Hexagonal Zr4TiC2Se from first principles

This crystal was built from Zr4SnC2Se (P-6m2) by replacing Sn by Ti.

Method
r2SCAN: meta-GGA DFT, gave the structure
HSE06: hybrid DFT, relaxed for itself
PBEsol: plane-wave DFT, relaxed for itself

Computing times, on virtual CPUs of a shared Intel Xeon server
Method | k-points | One run
r2SCAN | 14×14×3 | 2.8 min on 2 CPUs
PBEsol | 14×14×3 | 5.7 min on 1 CPU
r2SCAN+rVV10 | 14×14×3 | 4.7 min on 1 CPU
HSE06 | 11×11×3 | 1.8 min on 8 CPUs
One run is the wall time to compute the 8-atom cell from scratch, at fixed geometry with those k-points, plus any analysis of its bands, orbitals and charges, which differs between methods.

The formation energy's elemental references include diamond-cubic C. HSE06 tends to make a metal's bands too wide and its moments too large, so a GGA is often nearer to measurement. The density of states is a broadened average over interpolated bands, and can be 20% or more from the value at the Fermi level itself.

Structure
The crystal is hexagonal (P-6m2). Its primitive cell in JSON:
{"lattice_angstrom": [[-1.6846, -2.9179, 0.0], [3.3693, 0.0, 0.0], [0.0, 0.0, 13.885]], "species": ["C", "C", "Se", "Zr", "Zr", "Zr", "Zr", "Ti"], "fractional": [[0.6667, 0.3333, 0.271], [0.6667, 0.3333, 0.729], [0.3333, 0.6667, 0.5], [0.0, 0.0, 0.3577], [0.0, 0.0, 0.6423], [0.3333, 0.6667, 0.175], [0.3333, 0.6667, 0.825], [0.0, 0.0, 0.0]]}

Stability
At 0 K, PBEsol finds no imaginary vibration at the zone centre, though the machine-learned potential MACE-MPA-0 finds it unstable, with imaginary vibration in a supercell of 32 atoms (down to 27i cm⁻¹).

Properties
Property | r2SCAN | HSE06 | PBEsol
Formation energy (eV/atom) | −0.919 | −0.906 | −0.841
Volume per atom (Å³) | 17.06 | 16.81 | 16.50
Bulk modulus (GPa) | 135 | n/a | 137
Density of states at E_F (states/eV per atom) | 0.44 | 0.37 | 0.44
Shear modulus (GPa) | 92 | n/a | 90

It has no band gap in r2SCAN, and the states at the Fermi level are mainly Zr d and Ti d. It has none in HSE06 either. The machine-learned potential MACE-MPA-0 disagrees on the shear modulus, giving 56 GPa.